Relaxed structures: PdNiSi2

Films of PdNiSi2 were cut with (001), (010) or (110) faces. Each has the bulk's composition, and bare surfaces. Indices refer to the conventional cell of the ordered crystal (P21/m). The in-plane lattice was held at the bulk's, and all atoms relaxed.

The (001) surface of PdNiSi2 (P21/m), 11.7 Å film, relaxed in PBE (CP2K):
16
Lattice="5.4264 0 0 0 3.4231 0 0 0 23.76" pbc="T T F"
Si 3.979 0.856 6.527
Ni 5.35 2.567 7.234
Pd 2.691 2.567 7.702
Si 0.889 0.856 8.417
Si 4.507 2.567 9.4
Pd 2.705 0.856 10.082
Ni 0.002 0.856 10.754
Si 1.556 2.567 11.413
Si 3.779 0.856 12.348
Ni 5.333 2.567 13.006
Pd 2.631 2.567 13.678
Si 0.828 0.856 14.36
Si 4.446 2.567 15.343
Pd 2.644 0.856 16.058
Ni 5.412 0.856 16.526
Si 1.356 2.567 17.233

The (010) surface of PdNiSi2 (P21/m), 10.2 Å film, relaxed in PBEsol (GPAW):
24
Lattice="5.843 0.0004 0 -0.041 5.3609 0 0 0 21.4728" pbc="T T F"
Si 5.432 1.605 6.581
Pd 1.765 2.616 6.563
Si 3.21 4.535 6.564
Ni 1.056 5.312 6.752
Ni 4.728 0.027 8.191
Si 2.455 0.916 8.2
Pd 4.038 2.718 8.213
Si 0.427 3.723 8.178
Si 5.383 1.58 9.87
Pd 1.763 2.652 9.921
Si 3.356 4.509 9.879
Ni 1.069 5.307 9.892
Ni 4.733 0.054 11.581
Si 2.446 0.852 11.594
Pd 4.039 2.709 11.551
Si 0.419 3.781 11.603
Si 5.375 1.638 13.295
Pd 1.764 2.643 13.26
Si 3.347 4.446 13.273
Ni 1.074 5.335 13.282
Ni 4.746 0.049 14.721
Si 2.592 0.826 14.909
Pd 4.037 2.746 14.91
Si 0.37 3.756 14.892

The (010) surface of PdNiSi2 (P21/m), 10.2 Å film, relaxed in PBE (CP2K):
24
Lattice="5.9247 0.0025 0 -0.0396 5.4262 0 0 0 21.4728" pbc="T T F"
Si 5.506 1.619 6.541
Pd 1.783 2.65 6.53
Si 3.249 4.592 6.536
Ni 1.074 5.379 6.741
Ni 4.791 0.024 8.169
Si 2.503 0.93 8.181
Pd 4.102 2.747 8.198
Si 0.426 3.768 8.162
Si 5.463 1.591 9.863
Pd 1.778 2.691 9.921
Si 3.399 4.564 9.873
Ni 1.094 5.376 9.881
Ni 4.791 0.053 11.591
Si 2.486 0.864 11.6
Pd 4.107 2.738 11.552
Si 0.422 3.838 11.61
Si 5.459 1.661 13.311
Pd 1.783 2.682 13.274
Si 3.382 4.499 13.292
Ni 1.094 5.405 13.304
Ni 4.811 0.05 14.731
Si 2.636 0.837 14.937
Pd 4.102 2.779 14.943
Si 0.379 3.809 14.932

The (110) surface of PdNiSi2 (P21/m), 8.6 Å film, relaxed in PBEsol (GPAW):
24
Lattice="5.843 0.0003 0 -0.041 6.3449 0 0 0 21.0759" pbc="T T F"
Si 2.696 3.521 6.748
Pd 4.051 1.701 7.115
Ni 0.925 4.615 7.37
Si 0.351 2.493 7.549
Si 5.321 6.22 7.769
Pd 1.74 0.755 8.442
Ni 4.637 4.026 8.474
Si 2.475 4.797 8.893
Si 3.316 2.365 9.39
Ni 1.05 3.102 9.791
Pd 4.042 0.029 9.85
Si 0.404 0.897 10.423
Si 5.356 4.528 10.653
Pd 1.718 5.396 11.226
Ni 4.71 2.323 11.285
Si 2.444 3.06 11.686
Si 3.285 0.628 12.183
Ni 1.124 1.399 12.602
Pd 4.021 4.67 12.634
Si 0.399 5.55 13.307
Si 5.41 2.932 13.527
Ni 4.836 0.81 13.706
Pd 1.71 3.724 13.961
Si 3.065 1.904 14.328

The (110) surface of PdNiSi2 (P21/m), 8.6 Å film, relaxed in PBE (CP2K):
24
Lattice="5.9247 0.0021 0 -0.0396 6.4157 0 0 0 21.0759" pbc="T T F"
Si 2.61 3.492 6.609
Pd 4.1 1.757 7.063
Ni 0.924 4.699 7.32
Si 0.335 2.552 7.544
Si 5.377 6.313 7.741
Pd 1.75 0.78 8.417
Ni 4.723 4.084 8.516
Si 2.52 4.84 8.835
Si 3.351 2.403 9.367
Pd 4.095 0.026 9.847
Ni 1.08 3.14 9.809
Si 0.398 0.897 10.401
Si 5.445 4.591 10.675
Pd 1.748 5.461 11.229
Ni 4.763 2.348 11.266
Si 2.492 3.085 11.709
Si 3.323 0.647 12.24
Ni 1.12 1.403 12.56
Pd 4.093 4.707 12.659
Si 0.427 5.59 13.335
Si 5.508 2.935 13.532
Ni 4.919 0.788 13.755
Pd 1.743 3.731 14.012
Si 3.233 1.996 14.467
